Relaxed structures: Pt3Cd3Sn2

In Pt3Cd3Sn2, every Cd atom was replaced by Li, Mg, Zn or In. Each began in the structure of Pt3Cd3Sn2, and the atoms and the lattice relaxed within its symmetry.

Pt3In3Sn2 (Pmm2), held on the lattice of Pt3Cd3Sn2, relaxed in PBE (GPAW):
{"group": "Pmm2", "cell": {"a": 3.426, "b": 8.215, "c": 6.1}, "sites": [["In", "1c", 0.5, 0, 0.8021], ["In", "2h", 0.5, 0.2836, 0.141], ["Pt", "1b", 0, 0.5, 0.3298], ["Pt", "2g", 0, 0.2553, 0.7744], ["Sn", "1a", 0, 0, 0.3691], ["Sn", "1d", 0.5, 0.5, 0.6682]]}
